Relaxed structures: Nb2Cu

Hydrostatic pressure was applied to Nb2Cu. The atoms and the lattice relaxed at each pressure.

Nb2Cu (P63/mmc), relaxed in LDA (VASP):
{"group": "P6_3/mmc", "cell": {"a": 4.449, "c": 5.403}, "sites": [["Cu", "2d", "1/3", "2/3", 0.75], ["Nb", "2a", 0, 0, 0], ["Nb", "2c", "1/3", "2/3", 0.25]]}

Nb2Cu (P63/mmc), relaxed in mBEEF (VASP):
{"group": "P6_3/mmc", "cell": {"a": 4.472, "c": 5.418}, "sites": [["Cu", "2d", "1/3", "2/3", 0.75], ["Nb", "2a", 0, 0, 0], ["Nb", "2c", "1/3", "2/3", 0.25]]}

Nb2Cu (P63/mmc), at 5 GPa, relaxed in r2SCAN (VASP):
{"group": "P6_3/mmc", "cell": {"a": 4.464, "c": 5.401}, "sites": [["Cu", "2d", "1/3", "2/3", 0.75], ["Nb", "2a", 0, 0, 0], ["Nb", "2c", "1/3", "2/3", 0.25]]}

Nb2Cu (P63/mmc), at 5 GPa, relaxed in PBEsol (GPAW):
{"group": "P6_3/mmc", "cell": {"a": 4.431, "c": 5.363}, "sites": [["Cu", "2d", "1/3", "2/3", 0.75], ["Nb", "2a", 0, 0, 0], ["Nb", "2c", "1/3", "2/3", 0.25]]}

Nb2Cu (P63/mmc), at 5 GPa, relaxed in LDA (VASP):
{"group": "P6_3/mmc", "cell": {"a": 4.411, "c": 5.359}, "sites": [["Cu", "2d", "1/3", "2/3", 0.75], ["Nb", "2a", 0, 0, 0], ["Nb", "2c", "1/3", "2/3", 0.25]]}

Nb2Cu (P63/mmc), at 5 GPa, relaxed in mBEEF (VASP):
{"group": "P6_3/mmc", "cell": {"a": 4.437, "c": 5.365}, "sites": [["Cu", "2d", "1/3", "2/3", 0.75], ["Nb", "2a", 0, 0, 0], ["Nb", "2c", "1/3", "2/3", 0.25]]}

Nb2Cu (P63/mmc), at 10 GPa, relaxed in r2SCAN (VASP):
{"group": "P6_3/mmc", "cell": {"a": 4.429, "c": 5.358}, "sites": [["Cu", "2d", "1/3", "2/3", 0.75], ["Nb", "2a", 0, 0, 0], ["Nb", "2c", "1/3", "2/3", 0.25]]}

Nb2Cu (P63/mmc), at 10 GPa, relaxed in PBEsol (GPAW):
{"group": "P6_3/mmc", "cell": {"a": 4.397, "c": 5.321}, "sites": [["Cu", "2d", "1/3", "2/3", 0.75], ["Nb", "2a", 0, 0, 0], ["Nb", "2c", "1/3", "2/3", 0.25]]}

Nb2Cu (P63/mmc), at 10 GPa, relaxed in LDA (VASP):
{"group": "P6_3/mmc", "cell": {"a": 4.381, "c": 5.32}, "sites": [["Cu", "2d", "1/3", "2/3", 0.75], ["Nb", "2a", 0, 0, 0], ["Nb", "2c", "1/3", "2/3", 0.25]]}

Nb2Cu (P63/mmc), at 10 GPa, relaxed in mBEEF (VASP):
{"group": "P6_3/mmc", "cell": {"a": 4.4, "c": 5.322}, "sites": [["Cu", "2d", "1/3", "2/3", 0.75], ["Nb", "2a", 0, 0, 0], ["Nb", "2c", "1/3", "2/3", 0.25]]}

Nb2Cu (P63/mmc), at 20 GPa, relaxed in r2SCAN (VASP):
{"group": "P6_3/mmc", "cell": {"a": 4.367, "c": 5.283}, "sites": [["Cu", "2d", "1/3", "2/3", 0.75], ["Nb", "2a", 0, 0, 0], ["Nb", "2c", "1/3", "2/3", 0.25]]}

Nb2Cu (P63/mmc), at 20 GPa, relaxed in PBEsol (GPAW):
{"group": "P6_3/mmc", "cell": {"a": 4.337, "c": 5.248}, "sites": [["Cu", "2d", "1/3", "2/3", 0.75], ["Nb", "2a", 0, 0, 0], ["Nb", "2c", "1/3", "2/3", 0.25]]}

Nb2Cu (P63/mmc), at 20 GPa, relaxed in LDA (VASP):
{"group": "P6_3/mmc", "cell": {"a": 4.325, "c": 5.252}, "sites": [["Cu", "2d", "1/3", "2/3", 0.75], ["Nb", "2a", 0, 0, 0], ["Nb", "2c", "1/3", "2/3", 0.25]]}

Nb2Cu (P63/mmc), at 20 GPa, relaxed in mBEEF (VASP):
{"group": "P6_3/mmc", "cell": {"a": 4.337, "c": 5.25}, "sites": [["Cu", "2d", "1/3", "2/3", 0.75], ["Nb", "2a", 0, 0, 0], ["Nb", "2c", "1/3", "2/3", 0.25]]}
